Relaxed structures: MgCo6Ge6

Biaxial strain was applied to MgCo6Ge6 in the (10-10) plane. Positive strain is tensile. The atoms and the rest of the lattice relaxed, so that the only stress is the imposed one.

MgCo6Ge6 (P6/mmm), -1% biaxial strain in the (10-10) plane, relaxed in PBE:
{"group": "Cmmm", "cell": {"a": 5.016, "b": 8.832, "c": 7.637}, "sites": [["Co", "4l", 0, 0.5, 0.249], ["Co", "8m", 0.25, 0.25, 0.2501], ["Ge", "4i", 0, 0.3328, 0], ["Ge", "4j", 0, 0.3339, 0.5], ["Ge", "4k", 0, 0, 0.3374], ["Mg", "2a", 0, 0, 0]]}

MgCo6Ge6 (P6/mmm), -0.5% biaxial strain in the (10-10) plane, relaxed in PBE:
{"group": "Cmmm", "cell": {"a": 5.041, "b": 8.803, "c": 7.675}, "sites": [["Co", "4l", 0, 0.5, 0.2495], ["Co", "8m", 0.25, 0.25, 0.25], ["Ge", "4i", 0, 0.3331, 0], ["Ge", "4j", 0, 0.3336, 0.5], ["Ge", "4k", 0, 0, 0.3374], ["Mg", "2a", 0, 0, 0]]}

MgCo6Ge6 (P6/mmm), +0.5% biaxial strain in the (10-10) plane, relaxed in PBE:
{"group": "Cmmm", "cell": {"a": 5.092, "b": 8.749, "c": 7.753}, "sites": [["Co", "4l", 0, 0.5, 0.2503], ["Co", "8m", 0.25, 0.25, 0.2498], ["Ge", "4i", 0, 0.3336, 0], ["Ge", "4j", 0, 0.3331, 0.5], ["Ge", "4k", 0, 0, 0.3374], ["Mg", "2a", 0, 0, 0]]}

MgCo6Ge6 (P6/mmm), +1% biaxial strain in the (10-10) plane, relaxed in PBE:
{"group": "Cmmm", "cell": {"a": 5.117, "b": 8.722, "c": 7.791}, "sites": [["Co", "4l", 0, 0.5, 0.2506], ["Co", "8m", 0.25, 0.25, 0.2497], ["Ge", "4i", 0, 0.3338, 0], ["Ge", "4j", 0, 0.333, 0.5], ["Ge", "4k", 0, 0, 0.3374], ["Mg", "2a", 0, 0, 0]]}

MgCo6Ge6 (P6/mmm), +1% biaxial strain in the (10-10) plane, other dimensions held, relaxed in PBE:
{"group": "Cmmm", "cell": {"a": 5.117, "b": 8.776, "c": 7.791}, "sites": [["Co", "4l", 0, 0.5, 0.2505], ["Co", "8m", 0.25, 0.25, 0.2499], ["Ge", "4i", 0, 0.3336, 0], ["Ge", "4j", 0, 0.3331, 0.5], ["Ge", "4k", 0, 0, 0.3374], ["Mg", "2a", 0, 0, 0]]}
